Relaxed structures: Pd3Si4

Biaxial strain was applied to Pd3Si4 in the (100) plane. Positive strain is tensile. The atoms and the rest of the lattice relaxed, so that the only stress is the imposed one.

Pd3Si4 (C2/m), +1% biaxial strain in the (100) plane, relaxed in r2SCAN (VASP):
{"group": "C2/m", "cell": {"a": 11.829, "b": 3.708, "c": 5.104, "beta": 95.65}, "sites": [["Pd", "2a", 0, 0, 0], ["Pd", "4i", 0.1953, 0, 0.3352], ["Si", "4i", 0.0491, 0.5, 0.3109], ["Si", "4i", 0.1892, 0, 0.8391]]}

Pd3Si4 (C2/m), +1% biaxial strain in the (100) plane, relaxed in PBEsol (VASP):
{"group": "C2/m", "cell": {"a": 11.706, "b": 3.687, "c": 5.095, "beta": 96.68}, "sites": [["Pd", "2a", 0, 0, 0], ["Pd", "4i", 0.1978, 0, 0.3322], ["Si", "4i", 0.0511, 0.5, 0.314], ["Si", "4i", 0.1861, 0, 0.833]]}

Pd3Si4 (C2/m), +2% biaxial strain in the (100) plane, relaxed in r2SCAN (VASP):
{"group": "C2/m", "cell": {"a": 11.708, "b": 3.744, "c": 5.155, "beta": 95.77}, "sites": [["Pd", "2a", 0, 0, 0], ["Pd", "4i", 0.1966, 0, 0.3345], ["Si", "4i", 0.0489, 0.5, 0.3098], ["Si", "4i", 0.19, 0, 0.8392]]}

Pd3Si4 (C2/m), +2% biaxial strain in the (100) plane, relaxed in PBEsol (VASP):
{"group": "C2/m", "cell": {"a": 11.583, "b": 3.723, "c": 5.146, "beta": 96.88}, "sites": [["Pd", "2a", 0, 0, 0], ["Pd", "4i", 0.1991, 0, 0.3317], ["Si", "4i", 0.051, 0.5, 0.3129], ["Si", "4i", 0.1868, 0, 0.833]]}

Pd3Si4 (C2/m), +3% biaxial strain in the (100) plane, relaxed in r2SCAN (VASP):
{"group": "C2/m", "cell": {"a": 11.587, "b": 3.781, "c": 5.205, "beta": 95.93}, "sites": [["Pd", "2a", 0, 0, 0], ["Pd", "4i", 0.198, 0, 0.3336], ["Si", "4i", 0.0489, 0.5, 0.3092], ["Si", "4i", 0.1908, 0, 0.8395]]}

Pd3Si4 (C2/m), +3% biaxial strain in the (100) plane, relaxed in PBEsol (VASP):
{"group": "C2/m", "cell": {"a": 11.458, "b": 3.76, "c": 5.196, "beta": 97.18}, "sites": [["Pd", "2a", 0, 0, 0], ["Pd", "4i", 0.2008, 0, 0.3311], ["Si", "4i", 0.0512, 0.5, 0.3126], ["Si", "4i", 0.1877, 0, 0.8334]]}

Pd3Si4 (C2/m), +3% biaxial strain in the (100) plane, other dimensions held, relaxed in r2SCAN (VASP):
{"group": "C2/m", "cell": {"a": 11.956, "b": 3.781, "c": 5.205, "beta": 95.75}, "sites": [["Pd", "2a", 0, 0, 0], ["Pd", "4i", 0.1959, 0, 0.3334], ["Si", "4i", 0.0491, 0.5, 0.3095], ["Si", "4i", 0.1903, 0, 0.8405]]}

Pd3Si4 (C2/m), +3% biaxial strain in the (100) plane, other dimensions held, relaxed in PBEsol (VASP):
{"group": "C2/m", "cell": {"a": 11.838, "b": 3.76, "c": 5.196, "beta": 96.71}, "sites": [["Pd", "2a", 0, 0, 0], ["Pd", "4i", 0.1982, 0, 0.3313], ["Si", "4i", 0.0513, 0.5, 0.3124], ["Si", "4i", 0.1872, 0, 0.8342]]}
